Relaxed structures: Ba7Al13

In Ba7Al13, one Al atom in 26 (6-fold site) was replaced by Si or Ga. All runs used one cell of 40 atoms, in which the atoms and the lattice relaxed.

Si substituting for Al (6-fold site) in Ba7Al13 (P-3m1), 1 in 26, relaxed in PBEsol:
40
Lattice="5.9197 -0.0001 0 -2.9599 5.179 -0.0124 -0.0001 -0.0816 33.8435" pbc="T T T"
Ba -0.006 0.031 0.018
Al 2.95 1.769 1.653
Ba -0.01 3.493 1.868
Al 1.414 0.876 3.686
Al 4.485 0.885 3.69
Al 2.956 3.559 3.665
Ba 0.003 3.532 5.474
Al 2.952 1.756 5.932
Ba 2.946 5.152 6.697
Al 1.625 2.458 8.4
Si 2.927 -0.017 8.451
Al -1.333 2.682 8.497
Ba 5.906 -0.015 10.198
Al -0.008 3.379 10.966
Ba 2.963 1.605 11.422
Al -0.003 1.577 13.23
Al -1.546 4.26 13.211
Al 1.527 4.251 13.206
Ba 2.951 1.642 15.029
Al -0.008 3.366 15.243
Ba 2.955 5.102 16.878
Al 2.96 1.649 18.503
Ba -0.001 3.38 18.725
Al 1.432 0.766 20.548
Al 4.486 0.765 20.547
Al 2.959 3.43 20.54
Ba -0.001 3.389 22.346
Al 2.959 1.657 22.822
Ba 2.96 5.105 23.543
Al 1.48 2.524 25.37
Al 4.439 2.524 25.37
Al 0 5.114 25.364
Ba 0 -0.056 27.197
Al -0.001 3.392 27.917
Ba 2.958 1.66 28.394
Al -0.002 1.619 30.2
Al -1.529 4.283 30.192
Al 1.525 4.284 30.193
Ba 2.957 1.67 32.015
Al -0.002 3.4 32.236

Ga substituting for Al (6-fold site) in Ba7Al13 (P-3m1), 1 in 26, relaxed in PBEsol:
{"group": "C2/m", "cell": {"a": 10.328, "b": 5.944, "c": 33.916, "beta": 90.16}, "sites": [["Al", "2d", 0, 0.5, 0.5], ["Al", "4e", 0.25, 0.25, 0], ["Al", "4f", 0.25, 0.25, 0.5], ["Al", "4i", 0.1584, 0, 0.1418], ["Al", "4i", 0.1627, 0, 0.6422], ["Al", "4i", 0.1649, 0.5, 0.2976], ["Al", "4i", 0.166, 0.5, 0.4249], ["Al", "4i", 0.1691, 0.5, 0.7982], ["Al", "4i", 0.1704, 0.5, 0.925], ["Al", "8j", 0.0796, 0.2421, 0.3578], ["Al", "8j", 0.0835, 0.242, 0.8584], ["Ba", "4i", 0.0006, 0, 0.5536], ["Ba", "4i", 0.0009, 0, 0.9471], ["Ba", "4i", 0.002, 0, 0.7503], ["Ba", "4i", 0.163, 0.5, 0.0885], ["Ba", "4i", 0.1642, 0.5, 0.1952], ["Ba", "4i", 0.1672, 0.5, 0.5891], ["Ba", "4i", 0.1682, 0.5, 0.6957], ["Ga", "2b", 0, 0.5, 0]]}

Ga substituting for Al (6-fold site) in Ba7Al13 (P-3m1), 1 in 26, relaxed in r2SCAN:
{"group": "C2/m", "cell": {"a": 10.486, "b": 6.03, "c": 34.474, "beta": 90.2}, "sites": [["Al", "2d", 0, 0.5, 0.5], ["Al", "4e", 0.25, 0.25, 0], ["Al", "4f", 0.25, 0.25, 0.5], ["Al", "4i", 0.1578, 0, 0.1418], ["Al", "4i", 0.163, 0, 0.642], ["Al", "4i", 0.1646, 0.5, 0.2994], ["Al", "4i", 0.1659, 0.5, 0.4233], ["Al", "4i", 0.1695, 0.5, 0.7999], ["Al", "4i", 0.1714, 0.5, 0.923], ["Al", "8j", 0.0795, 0.2421, 0.358], ["Al", "8j", 0.0839, 0.2417, 0.8583], ["Ba", "4i", 0.0007, 0, 0.5534], ["Ba", "4i", 0.0013, 0, 0.9472], ["Ba", "4i", 0.0023, 0, 0.7502], ["Ba", "4i", 0.1623, 0.5, 0.0886], ["Ba", "4i", 0.1638, 0.5, 0.1957], ["Ba", "4i", 0.1673, 0.5, 0.5891], ["Ba", "4i", 0.1685, 0.5, 0.696], ["Ga", "2b", 0, 0.5, 0]]}

Ga substituting for Al (6-fold site) in Ba7Al13 (P-3m1), 1 in 26, relaxed in HSE06:
{"group": "C2/m", "cell": {"a": 10.474, "b": 6.027, "c": 34.41, "beta": 90.17}, "sites": [["Al", "2d", 0, 0.5, 0.5], ["Al", "4e", 0.25, 0.25, 0], ["Al", "4f", 0.25, 0.25, 0.5], ["Al", "4i", 0.1572, 0, 0.1419], ["Al", "4i", 0.1618, 0, 0.642], ["Al", "4i", 0.1648, 0.5, 0.2994], ["Al", "4i", 0.1659, 0.5, 0.4228], ["Al", "4i", 0.1692, 0.5, 0.7997], ["Al", "4i", 0.1709, 0.5, 0.9225], ["Al", "8j", 0.079, 0.2406, 0.358], ["Al", "8j", 0.0829, 0.2404, 0.8582], ["Ba", "4i", 0.0006, 0, 0.5534], ["Ba", "4i", 0.0012, 0, 0.947], ["Ba", "4i", 0.0021, 0, 0.7501], ["Ba", "4i", 0.163, 0.5, 0.0889], ["Ba", "4i", 0.1642, 0.5, 0.1956], ["Ba", "4i", 0.1673, 0.5, 0.5892], ["Ba", "4i", 0.1684, 0.5, 0.6958], ["Ga", "2b", 0, 0.5, 0]]}
